Relaxed structures: K2UF6

The amount of Ca in K2UF6 was varied, by putting it in place of one K atom in cells of 27 and 18 atoms. In each cell the atoms and the lattice relaxed.

K2UF6 (P-62m), spin-polarized, relaxed in HSE06:
{"group": "P-62m", "cell": {"a": 6.608, "c": 3.724}, "sites": [["F", "3f", 0, 0.7754, 0], ["F", "3g", 0, 0.3407, 0.5], ["K", "2c", "1/3", "2/3", 0], ["U", "1b", 0, 0, 0.5]]}

K2UF6 (P-62m), spin-polarized, relaxed in HISS:
{"group": "P-62m", "cell": {"a": 6.578, "c": 3.721}, "sites": [["F", "3f", 0, 0.7751, 0], ["F", "3g", 0, 0.3421, 0.5], ["K", "2c", "1/3", "2/3", 0], ["U", "1b", 0, 0, 0.5]]}

Ca substituting for K in K2UF6 (P-62m), 16.7% Ca, spin-polarized, relaxed in PBEsol:
{"group": "R3", "cell": {"a": 11.139, "c": 11.065}, "sites": [["Ca", "3a", 0, 0, 0.341], ["F", "9b", 0.0879, 0.8992, 0.1819], ["F", "9b", 0.0919, 0.8994, 0.4907], ["F", "9b", 0.1002, 0.8774, 0.8302], ["F", "9b", 0.1509, 0.4123, 0.6606], ["F", "9b", 0.151, 0.4049, 0.3358], ["F", "9b", 0.1676, 0.4154, 0.0055], ["K", "3a", 0, 0, 0.6722], ["K", "3a", 0, 0, 0.9964], ["K", "9b", 0.0033, 0.6623, 0.3256], ["U", "9b", 0.0018, 0.3289, 0.1664]]}

Ca substituting for K in K2UF6 (P-62m), 16.7% Ca, spin-polarized, relaxed in r2SCAN:
{"group": "R3", "cell": {"a": 11.151, "c": 11.155}, "sites": [["Ca", "3a", 0, 0, 0.3396], ["F", "9b", 0.0858, 0.8963, 0.1806], ["F", "9b", 0.0898, 0.8971, 0.4903], ["F", "9b", 0.099, 0.8774, 0.831], ["F", "9b", 0.1503, 0.4119, 0.6611], ["F", "9b", 0.1514, 0.4055, 0.3355], ["F", "9b", 0.1673, 0.417, 0.0044], ["K", "3a", 0, 0, 0.6721], ["K", "3a", 0, 0, 0.9949], ["K", "9b", 0.0023, 0.662, 0.3285], ["U", "9b", 0.0022, 0.3295, 0.1664]]}

Ca substituting for K in K2UF6 (P-62m), 25% Ca, spin-polarized, relaxed in PBEsol:
{"group": "P-6", "cell": {"a": 6.379, "c": 7.373}, "sites": [["Ca", "1e", "2/3", "1/3", 0], ["F", "3j", 0.2484, 0.2409, 0], ["F", "3k", 0.0132, 0.775, 0.5], ["F", "6l", 0.3861, 0.0344, 0.2299], ["K", "1c", "1/3", "2/3", 0], ["K", "1d", "1/3", "2/3", 0.5], ["K", "1f", "2/3", "1/3", 0.5], ["U", "2g", 0, 0, 0.2477]]}

Ca substituting for K in K2UF6 (P-62m), 25% Ca, spin-polarized, relaxed in r2SCAN:
{"group": "P-6", "cell": {"a": 6.39, "c": 7.439}, "sites": [["Ca", "1e", "2/3", "1/3", 0], ["F", "3j", 0.2482, 0.2396, 0], ["F", "3k", 0.0115, 0.7738, 0.5], ["F", "6l", 0.388, 0.033, 0.2299], ["K", "1c", "1/3", "2/3", 0], ["K", "1d", "1/3", "2/3", 0.5], ["K", "1f", "2/3", "1/3", 0.5], ["U", "2g", 0, 0, 0.2482]]}

Ca substituting for K in K2UF6 (P-62m), 25% Ca, spin-polarized, relaxed in HSE06:
{"group": "P-6", "cell": {"a": 6.438, "c": 7.459}, "sites": [["Ca", "1e", "2/3", "1/3", 0], ["F", "3j", 0.2452, 0.2389, 0], ["F", "3k", 0.0142, 0.7776, 0.5], ["F", "6l", 0.3847, 0.0353, 0.2296], ["K", "1c", "1/3", "2/3", 0], ["K", "1d", "1/3", "2/3", 0.5], ["K", "1f", "2/3", "1/3", 0.5], ["U", "2g", 0, 0, 0.2482]]}
